Relaxed structures: P3N5

In P3N5, one N atom in 30 (site 3 of 3) was replaced by Si, S or Se. All runs used one cell of 48 atoms, in which the atoms and the lattice relaxed.

Si substituting for N (site 3 of 3) in P3N5 (C2/c), 1 in 30, spin-polarized, relaxed in HSE06:
48
Lattice="-8.2059 -0.0501 -0.0599 3.9679 0.0404 -8.3209 4.0487 -8.7872 0.0464" pbc="T T T"
P 4.844 -6.92 -8.002
P 0.693 -4.072 -7.879
P -3.426 -1.312 -7.949
N -1.851 -0.82 -7.59
N 6.448 -6.753 -7.445
N 2.325 -3.814 -7.418
N 4.039 -7.848 -7.064
N -0.017 -4.946 -6.805
N -3.935 -2.248 -6.803
P 2.682 -8.397 -6.539
P -1.214 -5.793 -6.273
N 1.362 -7.601 -6.176
P 2.972 -2.875 -6.184
N -2.567 -5.179 -5.789
N 1.692 -2.153 -5.652
N -0.587 -6.646 -4.951
N 3.588 -3.771 -4.897
P 1.046 -6.982 -4.745
Si -0.673 -0.233 -4.692
P -3.008 -4.256 -4.605
P 1.256 -1.168 -4.505
N 2.057 -5.919 -4.245
N -1.966 -3.221 -4.114
N -5.867 -0.198 -4.094
P -1.152 -7.645 -3.665
P 2.864 -4.721 -3.671
P -1.314 -1.929 -3.511
N 0.501 -7.972 -3.404
N -3.733 -5.127 -3.319
N 0.416 -2.077 -3.264
N -1.777 -6.725 -2.563
N 2.203 -3.897 -2.53
N -2.002 -1.224 -2.273
P -3.074 -6.021 -2.054
P -3.099 -0.14 -2.083
P 0.978 -3.064 -2.045
N -4.304 -6.796 -1.51
N -0.407 -3.596 -1.537
N -4.489 -0.641 -1.548
N 1.597 -7.858 -0.924
N -6.59 -2.193 -0.881
N -2.519 -5.015 -0.828
P -4.998 -1.704 -0.515
P 3.199 -7.665 -0.414
P -0.911 -4.599 -0.449
N 0.164 -5.663 -0.124
N -4.036 -2.849 -0.079
N -0.158 -0.197 -0.048

Si substituting for N (site 3 of 3) in P3N5 (C2/c), 1 in 30, spin-polarized, relaxed in PBEsol:
48
Lattice="-8.2417 -0.05 -0.0459 3.9995 0.0415 -8.346 4.0663 -8.7816 0.0408" pbc="T T T"
P 4.884 -6.916 -8.016
P -3.422 -1.315 -7.952
P 0.718 -4.072 -7.89
N -1.834 -0.83 -7.586
N 6.5 -6.754 -7.464
N 2.358 -3.812 -7.435
N 4.066 -7.833 -7.062
N 0.006 -4.934 -6.795
N -3.939 -2.228 -6.782
P 2.698 -8.385 -6.536
P -1.209 -5.782 -6.278
N 1.335 -7.609 -6.219
P 2.983 -2.858 -6.197
N -2.592 -5.18 -5.821
N 1.666 -2.161 -5.685
N -0.581 -6.618 -4.941
N 3.609 -3.744 -4.903
P 1.06 -6.987 -4.764
P -3.007 -4.241 -4.624
Si -0.676 -0.154 -4.641
P 1.247 -1.156 -4.532
N 2.116 -5.941 -4.287
N -1.932 -3.213 -4.16
N -5.856 -0.219 -4.127
P -1.15 -7.647 -3.666
P 2.892 -4.722 -3.683
P -1.312 -1.911 -3.516
N 0.514 -7.968 -3.407
N -3.729 -5.112 -3.32
N 0.425 -2.062 -3.268
N -1.778 -6.741 -2.542
N 2.211 -3.915 -2.531
N -2.026 -1.262 -2.247
P -3.086 -6.023 -2.053
P 0.98 -3.07 -2.052
P -3.117 -0.152 -2.079
N -0.432 -3.585 -1.56
N -4.532 -0.629 -1.554
N -4.358 -6.771 -1.534
N 1.601 -7.871 -0.915
N -6.615 -2.218 -0.855
N -2.526 -5.034 -0.812
P -0.909 -4.597 -0.452
P -5.016 -1.707 -0.506
P 3.215 -7.66 -0.428
N 0.199 -5.642 -0.139
N -4.029 -2.846 -0.092
N -0.14 -0.204 -0.089

Si substituting for N (site 3 of 3) in P3N5 (C2/c), 1 in 30, spin-polarized, relaxed in r2SCAN:
48
Lattice="-8.2169 -0.0475 -0.0524 3.9807 0.0424 -8.327 4.0568 -8.7775 0.0463" pbc="T T T"
P 4.862 -6.916 -8.004
P 0.705 -4.065 -7.877
P -3.42 -1.308 -7.94
N -1.84 -0.821 -7.574
N 6.471 -6.752 -7.445
N 2.344 -3.816 -7.413
N 4.051 -7.833 -7.058
N -0.017 -4.923 -6.796
N -3.939 -2.222 -6.78
P 2.691 -8.379 -6.526
P -1.215 -5.776 -6.271
N 1.353 -7.589 -6.187
P 2.974 -2.862 -6.182
N -2.585 -5.177 -5.799
N 1.67 -2.164 -5.661
N -0.583 -6.613 -4.939
N 3.6 -3.741 -4.888
P 1.052 -6.963 -4.749
Si -0.663 -0.198 -4.668
P -3 -4.241 -4.609
P 1.258 -1.163 -4.514
N 2.085 -5.909 -4.267
N -1.926 -3.22 -4.146
N -5.835 -0.213 -4.127
P -1.149 -7.636 -3.666
P 2.877 -4.708 -3.669
P -1.314 -1.915 -3.515
N 0.508 -7.953 -3.398
N -3.725 -5.106 -3.311
N 0.423 -2.063 -3.252
N -1.786 -6.738 -2.553
N 2.208 -3.899 -2.52
N -2.035 -1.256 -2.268
P -3.079 -6.017 -2.05
P -3.112 -0.147 -2.08
P 0.979 -3.064 -2.039
N -4.332 -6.773 -1.52
N -0.414 -3.592 -1.537
N -4.513 -0.629 -1.544
N 1.601 -7.866 -0.917
N -6.595 -2.207 -0.856
N -2.517 -5.026 -0.815
P -5 -1.702 -0.505
P 3.209 -7.659 -0.421
P -0.904 -4.6 -0.445
N 0.186 -5.655 -0.136
N -4.016 -2.837 -0.088
N -0.144 -0.202 -0.079

S substituting for N (site 3 of 3) in P3N5 (C2/c), 1 in 30, spin-polarized, relaxed in HSE06:
48
Lattice="-8.1882 -0.0201 -0.0162 4.0035 0.0073 -8.2852 4.0719 -8.7781 0.0054" pbc="T T T"
P 4.916 -7.006 -7.933
P 0.775 -4.095 -7.863
P -3.351 -1.282 -7.854
N 6.524 -6.761 -7.454
N 2.402 -3.813 -7.44
N -1.752 -0.883 -7.436
N 4.224 -7.99 -6.94
N 0.088 -4.955 -6.769
N -3.909 -2.177 -6.71
P 2.813 -8.426 -6.464
N 1.544 -7.547 -6.161
P -1.11 -5.789 -6.235
P 2.994 -2.887 -6.184
N -2.456 -5.164 -5.741
N 1.685 -2.243 -5.633
N -0.493 -6.682 -4.958
N 3.623 -3.812 -4.946
P 1.148 -7.037 -4.692
P -2.954 -4.215 -4.608
P 1.185 -1.18 -4.584
S -0.889 -0.108 -4.476
N -1.954 -3.083 -4.206
N 2.03 -5.889 -4.122
N -5.968 -0.135 -4.127
P -1.142 -7.636 -3.694
P 2.901 -4.695 -3.673
N 0.497 -8.016 -3.398
P -1.288 -1.912 -3.437
N -3.663 -5.052 -3.3
N 0.4 -2.057 -3.276
N -1.748 -6.708 -2.585
N 2.299 -3.77 -2.569
N -2.016 -1.246 -2.226
P -3.038 -5.999 -2.073
P 1.014 -3.044 -2.071
P -3.116 -0.15 -2.04
N -4.309 -6.726 -1.552
N -0.33 -3.694 -1.588
N -4.506 -0.621 -1.489
N 1.622 -7.873 -0.926
N -2.484 -5.017 -0.838
N -6.581 -2.151 -0.822
P 3.232 -7.628 -0.466
P -0.876 -4.638 -0.463
P -4.98 -1.703 -0.46
N 0.102 -5.761 -0.052
N -4.007 -2.853 -0.097
N -0.069 -0.126 -0.066

S substituting for N (site 3 of 3) in P3N5 (C2/c), 1 in 30, spin-polarized, relaxed in PBEsol:
48
Lattice="-8.2207 -0.0252 -0.0006 4.0353 0.0091 -8.3292 4.0827 -8.7722 -0.003" pbc="T T T"
P 4.956 -6.996 -7.971
P 0.793 -4.096 -7.891
P -3.352 -1.29 -7.873
N 6.575 -6.753 -7.501
N 2.429 -3.795 -7.481
N -1.741 -0.889 -7.464
N 4.265 -7.992 -6.973
N 0.111 -4.941 -6.771
N -3.906 -2.166 -6.699
P 2.832 -8.411 -6.508
P -1.097 -5.79 -6.252
N 1.542 -7.532 -6.229
P 3.007 -2.872 -6.212
N -2.472 -5.184 -5.771
N 1.669 -2.245 -5.669
N -0.477 -6.683 -4.973
N 3.638 -3.8 -4.971
P 1.18 -7.067 -4.715
P -2.958 -4.218 -4.631
P 1.177 -1.171 -4.61
S -0.883 -0.082 -4.488
N -1.938 -3.085 -4.245
N 2.045 -5.893 -4.14
N -5.991 -0.135 -4.146
P -1.142 -7.63 -3.706
P 2.917 -4.693 -3.691
N 0.498 -8.033 -3.411
P -1.292 -1.917 -3.437
N -3.666 -5.047 -3.307
N 0.405 -2.048 -3.29
N -1.734 -6.699 -2.578
N 2.322 -3.763 -2.571
N -2.024 -1.263 -2.21
P -3.047 -6.002 -2.077
P 1.015 -3.048 -2.084
P -3.134 -0.161 -2.036
N 3.875 -6.698 -1.577
N -0.361 -3.687 -1.626
N -4.547 -0.615 -1.496
N 1.621 -7.871 -0.932
N -2.496 -5.034 -0.823
N -6.615 -2.178 -0.799
P 3.243 -7.621 -0.486
P -0.882 -4.629 -0.468
P -5.005 -1.709 -0.457
N -4.012 -2.854 -0.108
N -0.069 -0.138 -0.09
N 0.124 -5.735 -0.047

S substituting for N (site 3 of 3) in P3N5 (C2/c), 1 in 30, spin-polarized, relaxed in r2SCAN:
48
Lattice="-8.1959 -0.0181 -0.0072 4.0164 0.0104 -8.3022 4.0779 -8.7656 0.0052" pbc="T T T"
P 4.938 -7 -7.941
P 0.787 -4.091 -7.871
P -3.349 -1.271 -7.857
N 6.551 -6.756 -7.466
N 2.42 -3.802 -7.453
N -1.742 -0.886 -7.43
N 4.25 -7.988 -6.946
N 0.098 -4.934 -6.764
N -3.927 -2.129 -6.693
P 2.825 -8.403 -6.475
N 1.551 -7.517 -6.19
P -1.098 -5.779 -6.235
P 2.993 -2.873 -6.192
N -2.458 -5.166 -5.746
N 1.66 -2.264 -5.638
N -0.477 -6.666 -4.956
N 3.636 -3.791 -4.956
P 1.173 -7.035 -4.693
P -2.943 -4.2 -4.618
P 1.189 -1.183 -4.589
S -0.87 -0.069 -4.47
N -1.926 -3.068 -4.244
N -5.944 -0.15 -4.154
N 2.034 -5.864 -4.126
P -1.137 -7.625 -3.7
P 2.911 -4.674 -3.679
N 0.498 -8.007 -3.389
P -1.294 -1.896 -3.441
N -3.653 -5.024 -3.297
N 0.398 -2.04 -3.265
N -1.758 -6.712 -2.585
N 2.316 -3.741 -2.573
N -2.042 -1.269 -2.221
P -3.043 -5.988 -2.074
P 1.014 -3.043 -2.07
P -3.131 -0.158 -2.032
N 3.857 -6.674 -1.559
N -0.334 -3.706 -1.604
N -4.529 -0.615 -1.478
N 1.625 -7.873 -0.921
N -2.482 -5.028 -0.825
N -6.592 -2.171 -0.793
P 3.242 -7.612 -0.479
P -0.871 -4.638 -0.46
P -4.985 -1.707 -0.448
N -3.996 -2.85 -0.103
N -0.043 -0.12 -0.112
N 0.116 -5.753 -0.041

Se substituting for N (site 3 of 3) in P3N5 (C2/c), 1 in 30, spin-polarized, relaxed in HSE06:
48
Lattice="-8.1679 -0.0765 0.0017 4.0116 0.02 -8.2581 4.0016 -8.7608 -0.0188" pbc="T T T"
P 4.863 -6.854 -8.107
P 0.759 -4.141 -7.821
P -3.309 -1.338 -7.748
N 6.424 -6.777 -7.442
N 2.407 -3.852 -7.41
N 3.844 -7.676 -7.337
N -1.715 -0.915 -7.345
N 0.037 -5.036 -6.797
N -3.882 -2.267 -6.641
P 2.713 -8.305 -6.495
N 1.335 -7.578 -6.219
P -1.169 -5.85 -6.216
P 2.969 -2.875 -6.145
N -2.508 -5.15 -5.786
N 1.635 -2.218 -5.669
N -0.582 -6.733 -4.935
N 3.575 -3.785 -4.883
P 1.117 -7.081 -4.695
P 1.159 -1.149 -4.585
P -2.99 -4.33 -4.55
Se 3.354 -8.397 -4.423
N 1.768 -5.722 -4.183
N -1.95 -3.319 -3.965
N -5.826 -0.339 -4.043
P -1.176 -7.737 -3.694
P 2.818 -4.724 -3.678
N 0.457 -8.06 -3.4
N -3.737 -5.242 -3.326
N 0.423 -2.084 -3.278
P -1.219 -2.464 -2.895
N -1.787 -6.828 -2.559
N 2.332 -3.842 -2.455
N -1.972 -1.285 -2.243
P -3.059 -6.095 -2.063
P 1.125 -2.973 -2.069
P -3.082 -0.212 -2.044
N -0.447 -3.453 -1.675
N -4.457 -0.687 -1.457
N -4.287 -6.773 -1.423
N 1.595 -7.856 -1.012
N -2.485 -5 -0.902
N -6.535 -2.217 -0.753
P -0.917 -4.566 -0.524
P 3.172 -7.659 -0.444
N 0.324 -5.475 -0.381
P -4.938 -1.72 -0.393
N -3.958 -2.868 -0.052
N -0.12 -0.217 -0.053

Se substituting for N (site 3 of 3) in P3N5 (C2/c), 1 in 30, spin-polarized, relaxed in PBEsol:
48
Lattice="-8.2053 -0.0782 0.012 4.0403 0.0218 -8.2924 4.0181 -8.7632 -0.0229" pbc="T T T"
P 4.896 -6.855 -8.131
P 0.779 -4.143 -7.844
P -3.312 -1.339 -7.767
N 6.468 -6.788 -7.467
N 3.854 -7.665 -7.363
N 2.436 -3.857 -7.433
N -1.708 -0.922 -7.358
N 0.053 -5.036 -6.807
N -3.893 -2.247 -6.635
P 2.723 -8.304 -6.511
N 1.318 -7.594 -6.25
P -1.169 -5.848 -6.233
P 2.981 -2.865 -6.168
N -2.535 -5.152 -5.833
N 1.616 -2.23 -5.704
N -0.584 -6.718 -4.936
N 3.597 -3.767 -4.899
P 1.127 -7.086 -4.712
P -2.995 -4.327 -4.577
P 1.159 -1.149 -4.606
Se 3.367 -8.389 -4.419
N 1.774 -5.71 -4.208
N -5.831 -0.357 -4.069
N -1.93 -3.321 -4.004
P -1.182 -7.743 -3.7
P 2.84 -4.721 -3.693
N 0.459 -8.066 -3.408
N -3.739 -5.246 -3.343
N 0.434 -2.08 -3.287
P -1.219 -2.465 -2.909
N -1.791 -6.848 -2.541
N 2.371 -3.843 -2.448
N -1.983 -1.293 -2.234
P -3.075 -6.1 -2.066
P 1.139 -2.983 -2.073
P -3.103 -0.217 -2.044
N -0.447 -3.46 -1.685
N -4.5 -0.678 -1.468
N -4.344 -6.747 -1.442
N 1.595 -7.869 -1.007
N -2.493 -5.013 -0.896
N -6.56 -2.241 -0.73
P 3.186 -7.658 -0.458
P -0.914 -4.572 -0.525
N 0.352 -5.466 -0.391
P -4.957 -1.723 -0.387
N -3.948 -2.858 -0.06
N -0.102 -0.221 -0.099

Se substituting for N (site 3 of 3) in P3N5 (C2/c), 1 in 30, spin-polarized, relaxed in r2SCAN:
48
Lattice="-8.1738 -0.0784 0.0051 4.0179 0.0203 -8.2619 4.0025 -8.7609 -0.0211" pbc="T T T"
P 4.866 -6.858 -8.113
P 0.765 -4.149 -7.822
P -3.305 -1.338 -7.746
N 3.813 -7.651 -7.358
N 6.427 -6.799 -7.433
N 2.42 -3.87 -7.404
N -1.707 -0.924 -7.329
N 0.029 -5.039 -6.802
N -3.897 -2.244 -6.63
P 2.708 -8.299 -6.494
N 1.319 -7.585 -6.216
P -1.179 -5.851 -6.218
P 2.965 -2.871 -6.147
N -2.53 -5.149 -5.808
N 1.612 -2.232 -5.679
N -0.592 -6.715 -4.923
N 3.581 -3.765 -4.877
P 1.115 -7.067 -4.692
P -2.987 -4.329 -4.559
P 1.165 -1.151 -4.589
Se 3.387 -8.363 -4.418
N 1.752 -5.692 -4.192
N -5.794 -0.367 -4.066
N -1.92 -3.334 -3.986
P -1.181 -7.747 -3.696
P 2.822 -4.713 -3.678
N 0.454 -8.055 -3.394
N -3.733 -5.244 -3.33
N 0.43 -2.078 -3.272
P -1.218 -2.471 -2.898
N -1.81 -6.867 -2.545
N 2.353 -3.835 -2.443
N -1.989 -1.302 -2.25
P -3.07 -6.102 -2.061
P 1.135 -2.973 -2.063
P -3.09 -0.22 -2.043
N -0.444 -3.455 -1.672
N -4.471 -0.689 -1.455
N -4.324 -6.739 -1.42
N 1.593 -7.874 -1.007
N -2.479 -5.014 -0.901
N -6.532 -2.236 -0.731
P 3.174 -7.659 -0.45
P -0.907 -4.574 -0.524
N 0.35 -5.471 -0.402
P -4.932 -1.726 -0.383
N -3.933 -2.863 -0.057
N -0.091 -0.214 -0.098
